Cubic ErYAgCd from first principles

ErYAgCd was derived from ErYHgCd (F-43m; itself made from Er2HgZn by substitution) by replacing Hg by Ag.

VASP relaxed the cell in PBEsol, with PBE PAW potentials (Y_sv, Ag, Cd, Er), a 500 eV cutoff, Gaussian smearing of 0.1 eV. A copy was also relaxed with the machine-learned potential PET-OMat-S.

Computing times, on virtual CPUs of a shared server
Method | k-points | One run
PBEsol (VASP) | 10×10×10 | 2.4 min on 6 CPUs
PET-OMat-S | n/a | under 1 s on 1 CPU
One run is the wall time to compute the 4-atom cell from scratch, at fixed geometry with those k-points, plus any analysis of its bands, orbitals and charges, which differs between methods.

The density of states is a broadened average over interpolated bands, and can be 20% or more from the value at the Fermi level itself. PBEsol: Without U the 4f levels lie too near the Fermi level. The Fermi velocity is from interpolated bands, which at times puts it 10 to 20% too low. The spins were started parallel, and another order may lie lower.

Property | PBEsol | PET-OMat-S
Formation energy (eV/atom) | −0.378 | −0.336
Spin moment per atom (μB) | 0.60 | n/a
Volume per atom (Å³) | 24.04 | 24.88
Bulk modulus (GPa) | n/a | 60
Density of states at E_F (states/eV per atom) | 1.78 | n/a
Mean Fermi velocity (10⁵ m/s) | 1.7 | n/a

It has no band gap in PBEsol, and the states at the Fermi level are mainly Er f. All-electron PBEsol in the program FLEUR disagrees on the density of states at E_F, giving 4.56 states/eV per atom.

At 0 K, PET-OMat-S finds no imaginary vibration in a supercell of 32 atoms.

data_ErYAgCd
_symmetry_space_group_name_H-M 'F-43m'
_symmetry_Int_Tables_number 216
_cell_length_a 7.273
_cell_length_b 7.273
_cell_length_c 7.273
_cell_angle_alpha 90
_cell_angle_beta 90
_cell_angle_gamma 90
loop_
_atom_site_label
_atom_site_fract_x
_atom_site_fract_y
_atom_site_fract_z
Y1 0.25 0.25 0.75
Cd1 0 0 0
Er1 0.25 0.25 0.25
Ag1 0 0 0.5